Relaxed structures: Ir2Ni2GeSi

In Ir2Ni2GeSi, every Ni atom was replaced by Pd or Pt. Each began in the structure of Ir2Ni2GeSi, and the atoms and the lattice relaxed within its symmetry.

Ir2Pd2GeSi (P3m1), held on the lattice of Ir2Ni2GeSi, relaxed in PBE (VASP):
{"group": "P3m1", "cell": {"a": 4.067, "c": 5.528}, "sites": [["Ge", "1c", "2/3", "1/3", 0.7634], ["Ir", "1b", "1/3", "2/3", 0.4829], ["Ir", "1c", "2/3", "1/3", 0.2262], ["Pd", "1a", 0, 0, 0.7437], ["Pd", "1b", "1/3", "2/3", 0.9866], ["Si", "1a", 0, 0, 0.2971]]}
